Relaxed structures: SrTiO3

In SrTiO3, one Ti atom in 8 was replaced by Mo or W. All runs used one cell of 40 atoms, in which the atoms and the lattice relaxed.

SrTiO3 (Pm-3m), relaxed in TM (VASP):
{"group": "Pm-3m", "cell": {"a": 3.922}, "sites": [["O", "3c", 0, 0.5, 0.5], ["Sr", "1a", 0, 0, 0], ["Ti", "1b", 0.5, 0.5, 0.5]]}

Mo substituting for Ti in SrTiO3 (Pm-3m), 1 in 8, spin-polarized, relaxed in r2SCAN (our DFT code):
{"group": "Pm-3m", "cell": {"a": 7.833}, "sites": [["Mo", "1a", 0, 0, 0], ["O", "6e", 0, 0, 0.2505], ["O", "6f", 0.2507, 0.5, 0.5], ["O", "12h", 0, 0.2504, 0.5], ["Sr", "8g", 0.2525, 0.2525, 0.2525], ["Ti", "1b", 0.5, 0.5, 0.5], ["Ti", "3c", 0, 0.5, 0.5], ["Ti", "3d", 0, 0, 0.5]]}

Mo substituting for Ti in SrTiO3 (Pm-3m), 1 in 8, spin-polarized, relaxed in PBEsol (our DFT code):
{"group": "Pm-3m", "cell": {"a": 7.8}, "sites": [["Mo", "1a", 0, 0, 0], ["O", "6e", 0, 0, 0.2497], ["O", "6f", 0.2506, 0.5, 0.5], ["O", "12h", 0, 0.2502, 0.5], ["Sr", "8g", 0.2529, 0.2529, 0.2529], ["Ti", "1b", 0.5, 0.5, 0.5], ["Ti", "3c", 0, 0.5, 0.5], ["Ti", "3d", 0, 0, 0.5]]}

Mo substituting for Ti in SrTiO3 (Pm-3m), 1 in 8, spin-polarized, relaxed in r2SCAN+rVV10 (our DFT code):
{"group": "Pm-3m", "cell": {"a": 7.813}, "sites": [["Mo", "1a", 0, 0, 0], ["O", "6e", 0, 0, 0.2506], ["O", "6f", 0.2507, 0.5, 0.5], ["O", "12h", 0, 0.2504, 0.5], ["Sr", "8g", 0.2525, 0.2525, 0.2525], ["Ti", "1b", 0.5, 0.5, 0.5], ["Ti", "3c", 0, 0.5, 0.5], ["Ti", "3d", 0, 0, 0.5]]}

Mo substituting for Ti in SrTiO3 (Pm-3m), 1 in 8, spin-polarized, relaxed in TM (VASP):
{"group": "Pm-3m", "cell": {"a": 7.862}, "sites": [["Mo", "1a", 0, 0, 0], ["O", "6e", 0, 0, 0.2505], ["O", "6f", 0.2506, 0.5, 0.5], ["O", "12h", 0, 0.2503, 0.5], ["Sr", "8g", 0.2523, 0.2523, 0.2523], ["Ti", "1b", 0.5, 0.5, 0.5], ["Ti", "3c", 0, 0.5, 0.5], ["Ti", "3d", 0, 0, 0.5]]}

W substituting for Ti in SrTiO3 (Pm-3m), 1 in 8, spin-polarized, relaxed in r2SCAN (our DFT code):
{"group": "Pm-3m", "cell": {"a": 7.839}, "sites": [["O", "6e", 0, 0, 0.2469], ["O", "6f", 0.2506, 0.5, 0.5], ["O", "12h", 0, 0.2496, 0.5], ["Sr", "8g", 0.2546, 0.2546, 0.2546], ["Ti", "1b", 0.5, 0.5, 0.5], ["Ti", "3c", 0, 0.5, 0.5], ["Ti", "3d", 0, 0, 0.5], ["W", "1a", 0, 0, 0]]}

W substituting for Ti in SrTiO3 (Pm-3m), 1 in 8, spin-polarized, relaxed in PBEsol (our DFT code) (doubtful):
{"group": "Pm-3m", "cell": {"a": 7.806}, "sites": [["O", "6e", 0, 0, 0.2468], ["O", "6f", 0.2503, 0.5, 0.5], ["O", "12h", 0, 0.2493, 0.5], ["Sr", "8g", 0.2557, 0.2557, 0.2557], ["Ti", "1b", 0.5, 0.5, 0.5], ["Ti", "3c", 0, 0.5, 0.5], ["Ti", "3d", 0, 0, 0.5], ["W", "1a", 0, 0, 0]]}

W substituting for Ti in SrTiO3 (Pm-3m), 1 in 8, spin-polarized, relaxed in r2SCAN+rVV10 (our DFT code):
{"group": "Pm-3m", "cell": {"a": 7.817}, "sites": [["O", "6e", 0, 0, 0.2472], ["O", "6f", 0.2506, 0.5, 0.5], ["O", "12h", 0, 0.2497, 0.5], ["Sr", "8g", 0.2545, 0.2545, 0.2545], ["Ti", "1b", 0.5, 0.5, 0.5], ["Ti", "3c", 0, 0.5, 0.5], ["Ti", "3d", 0, 0, 0.5], ["W", "1a", 0, 0, 0]]}

W substituting for Ti in SrTiO3 (Pm-3m), 1 in 8, spin-polarized, relaxed in TM (VASP):
{"group": "Pm-3m", "cell": {"a": 7.868}, "sites": [["O", "6e", 0, 0, 0.2474], ["O", "6f", 0.2504, 0.5, 0.5], ["O", "12h", 0, 0.2496, 0.5], ["Sr", "8g", 0.2546, 0.2546, 0.2546], ["Ti", "1b", 0.5, 0.5, 0.5], ["Ti", "3c", 0, 0.5, 0.5], ["Ti", "3d", 0, 0, 0.5], ["W", "1a", 0, 0, 0]]}
